Relaxed structures: AuAg2Sn3

A uniaxial stress strained AuAg2Sn3 along [100]. Positive strain is tensile. Indices refer to the conventional cell of the ordered crystal (Fmm2). On the tetragonal axes of the simpler crystal in which Sn and Au aren't told apart, [100] is of the type <001>. The atoms and the rest of the lattice relaxed, so that the only stress is the imposed one.

AuAg2Sn3 (Fmm2), relaxed in MS2 (VASP):
{"group": "Fmm2", "cell": {"a": 5.544, "b": 9.58, "c": 9.507}, "sites": [["Ag", "8b", 0.25, 0.25, 0.2478], ["Au", "4a", 0, 0, 0.1507], ["Sn", "4a", 0, 0, 0.8544], ["Sn", "8c", 0, 0.1536, 0.4996]]}

AuAg2Sn3 (Fmm2), relaxed in PBE+D3(BJ) (CP2K):
{"group": "Fmm2", "cell": {"a": 5.584, "b": 9.686, "c": 9.649}, "sites": [["Ag", "8b", 0.25, 0.25, 0.2465], ["Au", "4a", 0, 0, 0.1546], ["Sn", "4a", 0, 0, 0.855], ["Sn", "8c", 0, 0.1529, 0.4987]]}

AuAg2Sn3 (Fmm2), -1% uniaxial strain along [100], relaxed in PBEsol (VASP):
{"group": "Fmm2", "cell": {"a": 5.489, "b": 9.635, "c": 9.582}, "sites": [["Ag", "8b", 0.25, 0.25, 0.2473], ["Au", "4a", 0, 0, 0.152], ["Sn", "4a", 0, 0, 0.8544], ["Sn", "8c", 0, 0.1534, 0.4995]]}

AuAg2Sn3 (Fmm2), -1% uniaxial strain along [100], relaxed in PBE+D3(BJ) (CP2K):
{"group": "Fmm2", "cell": {"a": 5.529, "b": 9.714, "c": 9.685}, "sites": [["Ag", "8b", 0.25, 0.25, 0.2468], ["Au", "4a", 0, 0, 0.1537], ["Sn", "4a", 0, 0, 0.8543], ["Sn", "8c", 0, 0.1527, 0.4992]]}

AuAg2Sn3 (Fmm2), -2% uniaxial strain along [100], relaxed in PBEsol (VASP):
{"group": "Fmm2", "cell": {"a": 5.434, "b": 9.667, "c": 9.617}, "sites": [["Ag", "8b", 0.25, 0.25, 0.2475], ["Au", "4a", 0, 0, 0.1512], ["Sn", "4a", 0, 0, 0.8538], ["Sn", "8c", 0, 0.1531, 0.5]]}

AuAg2Sn3 (Fmm2), -2% uniaxial strain along [100], relaxed in PBE+D3(BJ) (CP2K):
{"group": "Fmm2", "cell": {"a": 5.473, "b": 9.741, "c": 9.723}, "sites": [["Ag", "8b", 0.25, 0.25, 0.2471], ["Au", "4a", 0, 0, 0.1528], ["Sn", "4a", 0, 0, 0.8537], ["Sn", "8c", 0, 0.1525, 0.4997]]}

AuAg2Sn3 (Fmm2), -3% uniaxial strain along [100], relaxed in PBEsol (VASP) (doubtful):
{"group": "Fmm2", "cell": {"a": 5.378, "b": 9.693, "c": 9.657}, "sites": [["Ag", "8b", 0.25, 0.25, 0.2478], ["Au", "4a", 0, 0, 0.1502], ["Sn", "4a", 0, 0, 0.8531], ["Sn", "8c", 0, 0.1529, 0.5006]]}

AuAg2Sn3 (Fmm2), -3% uniaxial strain along [100], relaxed in MS2 (VASP):
{"group": "Fmm2", "cell": {"a": 5.377, "b": 9.672, "c": 9.603}, "sites": [["Ag", "8b", 0.25, 0.25, 0.2487], ["Au", "4a", 0, 0, 0.148], ["Sn", "4a", 0, 0, 0.8524], ["Sn", "8c", 0, 0.1527, 0.5011]]}

AuAg2Sn3 (Fmm2), -3% uniaxial strain along [100], relaxed in PBE+D3(BJ) (CP2K):
{"group": "Fmm2", "cell": {"a": 5.417, "b": 9.772, "c": 9.759}, "sites": [["Ag", "8b", 0.25, 0.25, 0.2474], ["Au", "4a", 0, 0, 0.152], ["Sn", "4a", 0, 0, 0.853], ["Sn", "8c", 0, 0.1522, 0.5002]]}

AuAg2Sn3 (Fmm2), -3% uniaxial strain along [100], other dimensions held, relaxed in PBEsol (VASP):
{"group": "Fmm2", "cell": {"a": 5.378, "b": 9.607, "c": 9.546}, "sites": [["Ag", "8b", 0.25, 0.25, 0.2478], ["Au", "4a", 0, 0, 0.151], ["Sn", "4a", 0, 0, 0.8529], ["Sn", "8c", 0, 0.1528, 0.5002]]}

AuAg2Sn3 (Fmm2), -3% uniaxial strain along [100], other dimensions held, relaxed in PBE+D3(BJ) (CP2K):
{"group": "Fmm2", "cell": {"a": 5.417, "b": 9.686, "c": 9.65}, "sites": [["Ag", "8b", 0.25, 0.25, 0.2475], ["Au", "4a", 0, 0, 0.1524], ["Sn", "4a", 0, 0, 0.8528], ["Sn", "8c", 0, 0.1522, 0.4999]]}
